Monoclinic Hf2TiTe6 from first principles

Hf2TiTe6 was built from Zr2TiTe6 (C2/m) by replacing Zr by Hf.

rev-vdW-DF2: plane-wave DFT (VASP), gave the structure
HSE06+D3(BJ): hybrid DFT (VASP), at the rev-vdW-DF2 geometry
r2SCAN+D3(BJ): meta-GGA DFT (GPAW), at the rev-vdW-DF2 geometry

Computing times, on virtual CPUs of a shared Intel Xeon server
Method | k-points | One run
rev-vdW-DF2 (VASP) | 8×8×4 | not given
r2SCAN+D3(BJ) (GPAW) | 8×8×4 | 11 min on 8 CPUs
TM (VASP) | 8×8×4 | not given
HSE06+D3(BJ) (VASP) | 8×8×4 | not given
One run is the wall time to compute the 9-atom cell from scratch, at fixed geometry with those k-points, plus any analysis of its bands, orbitals and charges, which differs between methods. HSE06+D3(BJ) (VASP) takes its exact exchange from every second k-point along each axis.

HSE06+D3(BJ) tends to make a metal's bands too wide and its moments too large, so a GGA is often nearer to measurement. The density of states is a broadened average over interpolated bands, and can be 20% or more from the value at the Fermi level itself.

The crystal is monoclinic (C2/m). Its primitive cell in fractional coordinates:
a, b, c = 3.87, 7.701, 9.434 Å; α, β, γ = 107.35°, 90°, 104.55°
Ti 0 0 0
Hf 0.6654 0.3308 0.3307
Hf 0.3346 0.6692 0.6693
Te 0.9803 0.9606 0.695
Te 0.0197 0.0394 0.305
Te 0.688 0.3761 0.6459
Te 0.312 0.6239 0.3541
Te 0.6391 0.2782 0.0184
Te 0.3609 0.7218 0.9816

Property | Method and value
Formation energy (eV/atom) | rev-vdW-DF2 gives −0.777
Volume per atom (Å³) | rev-vdW-DF2 gives 28.77
Density of states at E_F (states/eV per atom) | rev-vdW-DF2 gives 0.36, HSE06+D3(BJ) gives 0.17, r2SCAN+D3(BJ) gives 0.29

It has no band gap in rev-vdW-DF2, and the states at the Fermi level are mainly Ti d, Te p and Hf d. It has none in HSE06+D3(BJ) either.